Relaxed structures: CdTe

Hydrostatic pressure was applied to CdTe. The atoms and the lattice relaxed at each pressure.

CdTe (F-43m), relaxed in AM05 (SIESTA):
{"group": "F-43m", "cell": {"a": 6.553}, "sites": [["Cd", "4a", 0, 0, 0], ["Te", "4c", 0.25, 0.25, 0.25]]}

CdTe (F-43m), at 1 GPa, relaxed in r2SCAN (VASP):
{"group": "F-43m", "cell": {"a": 6.508}, "sites": [["Cd", "4a", 0, 0, 0], ["Te", "4c", 0.25, 0.25, 0.25]]}

CdTe (F-43m), at 1 GPa, relaxed in LDA (GPAW):
{"group": "F-43m", "cell": {"a": 6.343}, "sites": [["Cd", "4a", 0, 0, 0], ["Te", "4c", 0.25, 0.25, 0.25]]}

CdTe (F-43m), at 1 GPa, relaxed in AM05 (SIESTA):
{"group": "F-43m", "cell": {"a": 6.5}, "sites": [["Cd", "4a", 0, 0, 0], ["Te", "4c", 0.25, 0.25, 0.25]]}

CdTe (F-43m), at 2 GPa, relaxed in r2SCAN (VASP):
{"group": "F-43m", "cell": {"a": 6.462}, "sites": [["Cd", "4a", 0, 0, 0], ["Te", "4c", 0.25, 0.25, 0.25]]}

CdTe (F-43m), at 2 GPa, relaxed in LDA (GPAW):
{"group": "F-43m", "cell": {"a": 6.304}, "sites": [["Cd", "4a", 0, 0, 0], ["Te", "4c", 0.25, 0.25, 0.25]]}

CdTe (F-43m), at 2 GPa, relaxed in AM05 (SIESTA):
{"group": "F-43m", "cell": {"a": 6.453}, "sites": [["Cd", "4a", 0, 0, 0], ["Te", "4c", 0.25, 0.25, 0.25]]}

CdTe (F-43m), at 3 GPa, relaxed in LDA (GPAW):
{"group": "F-43m", "cell": {"a": 6.269}, "sites": [["Cd", "4a", 0, 0, 0], ["Te", "4c", 0.25, 0.25, 0.25]]}

CdTe (F-43m), at 3 GPa, relaxed in AM05 (SIESTA):
{"group": "F-43m", "cell": {"a": 6.411}, "sites": [["Cd", "4a", 0, 0, 0], ["Te", "4c", 0.25, 0.25, 0.25]]}

CdTe (F-43m), at 4 GPa, relaxed in r2SCAN (VASP):
{"group": "F-43m", "cell": {"a": 6.383}, "sites": [["Cd", "4a", 0, 0, 0], ["Te", "4c", 0.25, 0.25, 0.25]]}

CdTe (F-43m), at 4 GPa, relaxed in LDA (GPAW):
{"group": "F-43m", "cell": {"a": 6.236}, "sites": [["Cd", "4a", 0, 0, 0], ["Te", "4c", 0.25, 0.25, 0.25]]}

CdTe (F-43m), at 4 GPa, relaxed in AM05 (SIESTA):
{"group": "F-43m", "cell": {"a": 6.371}, "sites": [["Cd", "4a", 0, 0, 0], ["Te", "4c", 0.25, 0.25, 0.25]]}
